Computed properties of Ga2Al5As4Sb3 (R3m)

The starting structure is that of AlAs (F-43m), with 3/7 of the As replaced by Sb and 2/7 of the Al replaced by Ga in one ordered arrangement.

Method
r2SCAN: meta-GGA DFT (VASP), gave the structure
HSE06: hybrid DFT (VASP), at the r2SCAN geometry
PBEsol: plane-wave DFT (VASP), relaxed for itself
PET-OMat-S: machine-learned potential, relaxed for itself

Computing times, on virtual CPUs of a shared Intel Xeon server
Method | k-points | One run
r2SCAN (VASP) | 7×7×7 | 4 min on 6 CPUs
PBEsol (VASP) | 7×7×7 | 4.8 min on 2 CPUs
HSE06 (VASP) | 4×4×4 | 39 min on 16 CPUs
PET-OMat-S | n/a | under 1 s on 1 CPU
One run is the wall time to compute the 14-atom cell from scratch, at fixed geometry with those k-points, plus any analysis of its bands, orbitals and charges, which differs between methods. Semilocal runs correct the energies, forces and stresses of HSE06 (VASP) for a coarse k-mesh, and a single run's time leaves them out.

Spin-orbit coupling is left out of the properties listed below, though the crystal holds Sb. The HSE06 k-mesh is coarse, which can put its gap about 0.1 eV off.

Structure
The crystal is trigonal (R3m). Its primitive cell in extended XYZ format, in Å:
14
Lattice="2.0822 3.6066 0 -2.0822 3.6066 0 0 -2.4044 23.8093" pbc="T T T"
Al 0 0 20.58
Al 0 4.809 13.313
Al 0 0 10.092
Al 0 2.404 6.869
Al 0 4.809 3.65
Ga 0 0 0.001
Ga 0 2.404 16.95
As 0 0 23.038
As 0 0 12.557
As 0 2.404 9.334
As 0 4.809 6.113
Sb 0 2.404 19.586
Sb 0 4.809 15.981
Sb 0 0 2.651

Stability
At 0 K, PET-OMat-S finds no imaginary vibration in a supercell of 56 atoms.

Properties
Band gap (eV): r2SCAN gives 0.15, HSE06 gives 0.52, PBEsol gives 0.00
Formation energy (eV/atom): r2SCAN gives −0.402, PBEsol gives −0.245, PET-OMat-S gives −0.285
Volume per atom (Å³): r2SCAN gives 25.54, PBEsol gives 25.47, PET-OMat-S gives 26.33
Bulk modulus (GPa): PET-OMat-S gives 55

The r2SCAN gap is so narrow that the bands may be crossed or inverted.